Relaxed structures: Ta3MoCo2

Films of Ta3MoCo2 with (110) faces were cut to different thicknesses. Each has the bulk's composition, and bare surfaces. Indices refer to the conventional cell of the ordered crystal (Fmm2). On the tetragonal axes of the simpler crystal in which Mo and Ta aren't told apart, (110) is of the type {112}. The in-plane lattice was held at the bulk's, and all atoms relaxed.

Ta3MoCo2 (Fmm2), relaxed in PBEsol (GPAW):
{"group": "Fmm2", "cell": {"a": 4.873, "b": 8.594, "c": 8.449}, "sites": [["Co", "8b", 0.25, 0.25, 0.2495], ["Mo", "4a", 0, 0, 0.1602], ["Ta", "4a", 0, 0, 0.8413], ["Ta", "8c", 0, 0.1605, 0.4998]]}

The (110) surface of Ta3MoCo2 (Fmm2), 4.2 Å film, relaxed in PBEsol (GPAW):
12
Lattice="4.9394 0 0 0 8.4492 0 0 0 16.4765" pbc="T T F"
Ta 2.297 8.434 6.775
Co 3.765 6.504 7.025
Ta 1.255 5.624 7.186
Co 3.689 1.938 7.281
Mo 1.271 2.848 7.438
Ta 4.884 -0.001 8.238
Ta 3.658 4.224 8.238
Mo 2.331 7.073 9.039
Co 4.852 6.163 9.196
Ta 2.347 1.399 9.29
Co 4.777 2.279 9.451
Ta 1.305 4.21 9.702

The (110) surface of Ta3MoCo2 (Fmm2), 6.4 Å film, relaxed in PBEsol (GPAW):
18
Lattice="4.9394 0 0 0 8.4492 0 0 0 18.5934" pbc="T T F"
Ta 2.423 8.416 6.746
Co 3.712 2.084 7.132
Co 3.635 6.365 7.14
Ta 1.193 5.572 7.289
Mo 1.24 2.886 7.361
Ta 4.932 0.006 7.912
Ta 3.591 4.223 8.495
Ta 2.402 1.407 9.297
Co 4.871 2.165 9.297
Co 4.871 6.293 9.297
Mo 2.402 7.075 9.297
Ta 1.212 4.223 10.098
Ta 4.811 0.006 10.681
Mo 3.564 2.886 11.233
Ta 3.611 5.572 11.304
Co 1.092 2.084 11.462
Co 1.168 6.365 11.453
Ta 2.38 8.416 11.847

The (110) surface of Ta3MoCo2 (Fmm2), 8.5 Å film, relaxed in PBEsol (GPAW):
24
Lattice="4.9394 0 0 0 8.4492 0 0 0 20.7104" pbc="T T F"
Ta 2.431 8.404 6.757
Co 3.661 6.383 7.108
Co 3.7 2.06 7.162
Ta 1.186 5.59 7.244
Mo 1.238 2.884 7.384
Ta 0.012 0.007 7.956
Ta 3.599 4.229 8.459
Ta 2.416 1.357 9.34
Co 4.847 2.128 9.327
Co 4.862 6.33 9.277
Mo 2.401 7.1 9.268
Ta 1.198 4.224 9.914
Ta 4.806 -0.001 10.796
Co 1.142 2.105 11.433
Mo 3.603 2.875 11.442
Ta 3.588 5.581 11.371
Co 1.157 6.352 11.383
Ta 2.406 0.004 12.252
Ta 1.053 4.231 12.754
Mo 4.766 7.108 13.327
Ta 4.818 1.365 13.466
Co 2.304 6.285 13.548
Co 2.343 2.158 13.602
Ta 3.573 4.18 13.953
